Crystal record: MnFePt (Cm)

This crystal was modelled from MnFeNi (P3m1; itself made from Fe by substitution) by replacing Ni by Pt.

How was it computed?
The geometry is from PBE (VASP, 500 eV cutoff) under symmetry constraints. Single-point runs followed with SCAN (VASP).

Computing times, on virtual CPUs of a shared server
Method | k-points | One run
PBE (VASP) | 16×9×7 | 2.5 min on 16 CPUs
SCAN (VASP) | 16×9×7 | 18 min on 16 CPUs
One run is the wall time to compute the 6-atom cell from scratch, at fixed geometry with those k-points, plus any analysis of its bands, orbitals and charges, which differs between methods.

The density of states is a broadened average over interpolated bands, and can be 20% or more from the value at the Fermi level itself. The formation energy's elemental references include antiferromagnetic fcc Mn. Bulk MnFePt was computed with one antiparallel order, which can lower its symmetry. At its relaxed geometry under PBE, the parallel order ends about 110 meV per magnetic atom higher, and no other order was tried.

Where are the atoms?
The crystal is monoclinic (Cm). Its 6-atom cell in JSON:
{"lattice_angstrom": [[2.6844, 0.0, 0.0], [0.0, -0.0875, 4.6764], [0.0, -6.3534, 0.0304]], "species": ["Mn", "Mn", "Fe", "Fe", "Pt", "Pt"], "fractional": [[0.5, 0.1611, 0.3179], [0.0, 0.6611, 0.3179], [0.0, 0.0052, 0.015], [0.5, 0.5052, 0.015], [0.0, 0.3337, 0.6671], [0.5, 0.8337, 0.6671]]}

What is known of its stability?
The machine-learned potential PET-OMat-S relaxes the crystal into a higher symmetry, or very nearly so.

What does the calculation predict?
Property | Method and value
Formation energy (eV/atom) | PBE gives −0.024
Volume per atom (Å³) | PBE gives 13.29
Density of states within 0.4 eV of E_F (states/eV per atom) | PBE gives 1.21, SCAN gives 0.85

It has no band gap in PBE, and the states at the Fermi level are mainly Fe d, Mn d and Pt d.